Relaxed structures: In5GaN6

In In5GaN6, every Ga atom was replaced by B or Al. Each began in the structure of In5GaN6, and the atoms and the lattice relaxed within its symmetry.

AlIn5N6 (Cm), relaxed in PBE:
{"group": "Cm", "cell": {"a": 6.038, "b": 10.484, "c": 6.037, "beta": 109.32}, "sites": [["Al", "2a", 0.3756, 0.5, 0.6241], ["In", "2a", 0.373, 0, 0.1259], ["In", "4b", 0.3752, 0.3387, 0.1255], ["In", "4b", 0.3756, 0.1677, 0.6244], ["N", "2a", 0.0336, 0.5, 0.5117], ["N", "2a", 0.4902, 0.5, 0.9632], ["N", "4b", 0.4896, 0.3499, 0.5096], ["N", "4b", 0.4984, 0.1687, 0.0032]]}
